Relaxed structures: CdS

In CdS, every S atom was replaced by Se or Te. Each began in the structure of CdS, and the atoms and the lattice relaxed within its symmetry.

CdSe (P63mc), held on the lattice of CdS, relaxed in PBEsol (GPAW):
{"group": "P6_3mc", "cell": {"a": 4.118, "c": 6.703}, "sites": [["Cd", "2b", "1/3", "2/3", 0.0005], ["Se", "2b", "1/3", "2/3", 0.3765]]}
